Relaxed structures: Au2Al2C3

In Au2Al2C3, every Al atom was replaced by Ga or In. Each began in the structure of Au2Al2C3, and the atoms and the lattice relaxed within its symmetry.

Au2Al2C3 (R3m), unstable to distortion according to a learned potential, relaxed in AM05 (SIESTA):
{"group": "R3m", "cell": {"a": 3.421, "c": 27.491}, "sites": [["Al", "3a", 0, 0, 0.2971], ["Al", "3a", 0, 0, 0.8923], ["Au", "3a", 0, 0, 0.1375], ["Au", "3a", 0, 0, 0.7036], ["C", "3a", 0, 0, 0.2188], ["C", "3a", 0, 0, 0.7763], ["C", "3a", 0, 0, 0.9743]]}

Au2Ga2C3 (R3m), unstable to distortion according to a learned potential, relaxed in PBEsol (VASP):
{"group": "R3m", "cell": {"a": 3.426, "c": 28.713}, "sites": [["Au", "3a", 0, 0, 0.289], ["Au", "3a", 0, 0, 0.8653], ["C", "3a", 0, 0, 0.0331], ["C", "3a", 0, 0, 0.2192], ["C", "3a", 0, 0, 0.7912], ["Ga", "3a", 0, 0, 0.1086], ["Ga", "3a", 0, 0, 0.6936]]}

Au2Ga2C3 (R3m), unstable to distortion according to a learned potential, relaxed in AM05 (SIESTA):
{"group": "R3m", "cell": {"a": 3.43, "c": 28.898}, "sites": [["Au", "3a", 0, 0, 0.2888], ["Au", "3a", 0, 0, 0.8649], ["C", "3a", 0, 0, 0.0333], ["C", "3a", 0, 0, 0.2192], ["C", "3a", 0, 0, 0.791], ["Ga", "3a", 0, 0, 0.1087], ["Ga", "3a", 0, 0, 0.694]]}

Au2In2C3 (R3m), unstable to distortion according to a learned potential, relaxed in PBEsol (VASP):
{"group": "R3m", "cell": {"a": 3.656, "c": 29.76}, "sites": [["Au", "3a", 0, 0, 0.13], ["Au", "3a", 0, 0, 0.717], ["C", "3a", 0, 0, 0.1991], ["C", "3a", 0, 0, 0.7843], ["C", "3a", 0, 0, 0.9647], ["In", "3a", 0, 0, 0.3159], ["In", "3a", 0, 0, 0.889]]}

Au2In2C3 (R3m), unstable to distortion according to a learned potential, relaxed in AM05 (SIESTA):
{"group": "R3m", "cell": {"a": 3.672, "c": 29.823}, "sites": [["Au", "3a", 0, 0, 0.2828], ["Au", "3a", 0, 0, 0.8698], ["C", "3a", 0, 0, 0.0351], ["C", "3a", 0, 0, 0.2153], ["C", "3a", 0, 0, 0.8006], ["In", "3a", 0, 0, 0.1116], ["In", "3a", 0, 0, 0.6849]]}

Au2Ga2C3 (R3m), held on the lattice of Au2Al2C3, relaxed in r2SCAN (VASP):
{"group": "R3m", "cell": {"a": 3.397, "c": 28.129}, "sites": [["Au", "3a", 0, 0, 0.1347], ["Au", "3a", 0, 0, 0.7098], ["C", "3a", 0, 0, 0.21], ["C", "3a", 0, 0, 0.7808], ["C", "3a", 0, 0, 0.9679], ["Ga", "3a", 0, 0, 0.3052], ["Ga", "3a", 0, 0, 0.8916]]}

Au2Ga2C3 (R3m), held on the lattice of Au2Al2C3, relaxed in PBEsol (VASP):
{"group": "R3m", "cell": {"a": 3.414, "c": 27.399}, "sites": [["Au", "3a", 0, 0, 0.291], ["Au", "3a", 0, 0, 0.8666], ["C", "3a", 0, 0, 0.0304], ["C", "3a", 0, 0, 0.2184], ["C", "3a", 0, 0, 0.79], ["Ga", "3a", 0, 0, 0.1088], ["Ga", "3a", 0, 0, 0.6947]]}

Au2Ga2C3 (R3m), held on the lattice of Au2Al2C3, relaxed in AM05 (SIESTA):
{"group": "R3m", "cell": {"a": 3.419, "c": 27.517}, "sites": [["Au", "3a", 0, 0, 0.1337], ["Au", "3a", 0, 0, 0.7091], ["C", "3a", 0, 0, 0.2102], ["C", "3a", 0, 0, 0.7816], ["C", "3a", 0, 0, 0.9696], ["Ga", "3a", 0, 0, 0.3047], ["Ga", "3a", 0, 0, 0.8911]]}
